Relaxed structures: CdSnO2

In CdSnO2, every Cd atom was replaced by Mg, Cu or Zn. Each began in the structure of CdSnO2, and the atoms and the lattice relaxed within its symmetry.

CdSnO2 (P4mm), unstable to distortion according to a learned potential, relaxed in vdW-DF2 (SIESTA):
{"group": "P4mm", "cell": {"a": 4.222, "c": 4.645}, "sites": [["Cd", "1b", 0.5, 0.5, 0.809], ["O", "2c", 0, 0.5, 0.989], ["Sn", "1a", 0, 0, 0.213]]}

MgSnO2 (P4mm), unstable to distortion according to a learned potential, relaxed in vdW-DF2 (SIESTA):
{"group": "P4mm", "cell": {"a": 3.997, "c": 5.02}, "sites": [["Mg", "1b", 0.5, 0.5, 0.8755], ["O", "2c", 0, 0.5, 0.9647], ["Sn", "1a", 0, 0, 0.1952]]}

CuSnO2 (P4mm), relaxed in vdW-DF2 (SIESTA):
{"group": "P4mm", "cell": {"a": 3.976, "c": 4.456}, "sites": [["Cu", "1b", 0.5, 0.5, 0.8678], ["O", "2c", 0, 0.5, 0.9516], ["Sn", "1a", 0, 0, 0.229]]}

ZnSnO2 (P4mm), unstable to distortion according to a learned potential, relaxed in r2SCAN+rVV10 (VASP):
{"group": "P4mm", "cell": {"a": 3.829, "c": 4.535}, "sites": [["O", "2c", 0, 0.5, 0.9715], ["Sn", "1a", 0, 0, 0.212], ["Zn", "1b", 0.5, 0.5, 0.8449]]}

ZnSnO2 (P4mm), unstable to distortion according to a learned potential, relaxed in vdW-DF2 (SIESTA):
{"group": "P4mm", "cell": {"a": 4.013, "c": 4.75}, "sites": [["O", "2c", 0, 0.5, 0.9661], ["Sn", "1a", 0, 0, 0.2113], ["Zn", "1b", 0.5, 0.5, 0.8565]]}

ZnSnO2 (P4mm), held on the lattice of CdSnO2, relaxed in r2SCAN+rVV10 (VASP):
{"group": "P4mm", "cell": {"a": 3.885, "c": 4.411}, "sites": [["O", "2c", 0, 0.5, 0.9687], ["Sn", "1a", 0, 0, 0.2127], ["Zn", "1b", 0.5, 0.5, 0.85]]}

ZnSnO2 (P4mm), held on the lattice of CdSnO2, relaxed in vdW-DF2 (SIESTA):
{"group": "P4mm", "cell": {"a": 4.222, "c": 4.645}, "sites": [["O", "2c", 0, 0.5, 0.9624], ["Sn", "1a", 0, 0, 0.1985], ["Zn", "1b", 0.5, 0.5, 0.8766]]}
